Monoclinic Mn4Pd2AlBi from first principles

The starting structure is that of Mn2NiSi (I-4m2), with Ni replaced by Pd and Si replaced by equal parts of Al and Bi in one ordered arrangement.

PBEsol: plane-wave DFT (VASP), gave the structure
PET-OMat-S: machine-learned potential, relaxed for itself
r2SCAN+rVV10: meta-GGA DFT (VASP), at the PBEsol geometry

Computing times, on virtual CPUs of a shared server
Method | k-points | One run
PBEsol (VASP) | 10×10×5 | 3.8 min on 16 CPUs
r2SCAN+rVV10 (VASP) | 10×10×5 | 13 min on 12 CPUs
PET-OMat-S | n/a | under 1 s on 1 CPU
One run is the wall time to compute the 8-atom cell from scratch, at fixed geometry with those k-points, plus any analysis of its bands, orbitals and charges, which differs between methods.

The formation energy's elemental references include antiferromagnetic fcc Mn. Bulk Mn4Pd2AlBi was computed with parallel spins. At its relaxed geometry under PBEsol, one antiparallel start ends about 105 meV per magnetic atom lower, so the moment, gap and stability given are not the ground state's.

Property | PBEsol | PET-OMat-S | r2SCAN+rVV10
Formation energy (eV/atom) | 0.061 | −0.013 | n/a
Spin moment per atom (μB) | 1.71 | n/a | 1.95
Volume per atom (Å³) | 15.13 | 16.31 | n/a
Bulk modulus (GPa) | n/a | 71 | n/a

It has no band gap in PBEsol, and the states at the Fermi level are mainly Mn d.

At 0 K, PET-OMat-S finds no imaginary vibration in a supercell of 64 atoms. In PBEsol it is unstable against its elements.

The crystal is monoclinic (Cm). Its primitive cell in POSCAR format:
Mn4Pd2AlBi
1.0
4.4625 -1.9212 0.1433
4.4625 1.9212 0.1433
-3.5314 0 6.9463
Al Mn Pd Bi
1 4 2 1
Direct
0.7487 0.7487 0.6284
0.9931 0.9931 0.9827
0.2474 0.2474 0.8532
0.0035 0.0035 0.5118
0.251 0.251 0.3949
0.4907 0.4907 0.7359
0.5146 0.5146 0.2731
0.751 0.751 0.1201